Relaxed structures from a DFT study of Pb on Ga's site in GaN (P63mc)

They can include metastable forms and reference structures, such as a clean host or a free molecule. Learned potentials proposed many of the starting structures, and made any amorphous part.

A periodic cell (Ga35N36Pb, net moment 1 μB), relaxed in DD-RSH-CAM:
72
Lattice="9.5516 0 0 4.7758 8.2719 0 0 0 10.3689" pbc="T T T"
Pb 9.572 1.848 0.036
N 4.778 4.593 1.943
N 9.554 7.351 1.944
N 3.181 1.832 1.951
N 6.376 1.833 1.952
N 7.967 4.591 1.955
N 11.14 4.591 1.952
N 6.371 7.357 1.955
N 12.738 7.358 1.952
N 9.554 1.837 2.283
Ga 4.779 0.915 2.585
Ga 3.186 3.674 2.583
Ga 6.37 3.674 2.585
Ga 4.778 6.433 2.585
Ga 7.965 6.434 2.586
Ga 11.144 6.434 2.585
Ga 1.628 0.898 2.667
Ga 7.93 0.899 2.666
Ga 9.554 3.714 2.667
N 4.784 0.918 4.533
N 3.195 3.681 4.532
N 6.372 3.68 4.534
N 4.783 6.433 4.534
N 7.971 6.439 4.534
N 11.148 6.439 4.534
N 1.625 0.907 4.604
N 7.942 0.907 4.603
N 9.559 3.709 4.605
Ga 3.211 1.849 5.184
Ga 6.356 1.849 5.186
Ga 9.559 1.841 5.164
Ga 4.783 4.598 5.178
Ga 7.95 4.611 5.185
Ga 11.168 4.611 5.184
Ga 6.378 7.334 5.184
Ga 12.74 7.335 5.186
Ga 9.559 7.356 5.182
N 6.351 1.849 7.122
N 9.555 1.837 7.143
N 3.207 1.851 7.121
N 4.778 4.593 7.135
N 7.939 4.604 7.121
N 11.169 4.605 7.121
N 6.368 7.325 7.12
N 12.74 7.328 7.122
N 9.554 7.351 7.137
Ga 1.626 0.899 7.702
Ga 7.934 0.901 7.708
Ga 9.554 3.711 7.703
Ga 4.779 0.918 7.78
Ga 3.189 3.677 7.773
Ga 6.367 3.676 7.773
Ga 4.778 6.429 7.773
Ga 7.961 6.432 7.78
Ga 11.147 6.432 7.78
N 1.787 0.808 9.618
N 7.8 0.825 9.628
N 9.556 3.898 9.619
N 4.786 0.919 9.729
N 3.188 3.676 9.733
N 6.377 3.675 9.732
N 4.782 6.438 9.732
N 7.967 6.436 9.729
N 11.151 6.439 9.729
Ga 3.226 1.833 10.362
Ga 6.344 1.833 10.362
Ga 4.782 4.597 10.361
Ga 7.953 4.628 10.365
Ga 11.162 4.632 10.363
Ga 6.393 7.327 10.365
Ga 12.722 7.332 10.363
Ga 9.558 7.354 10.356
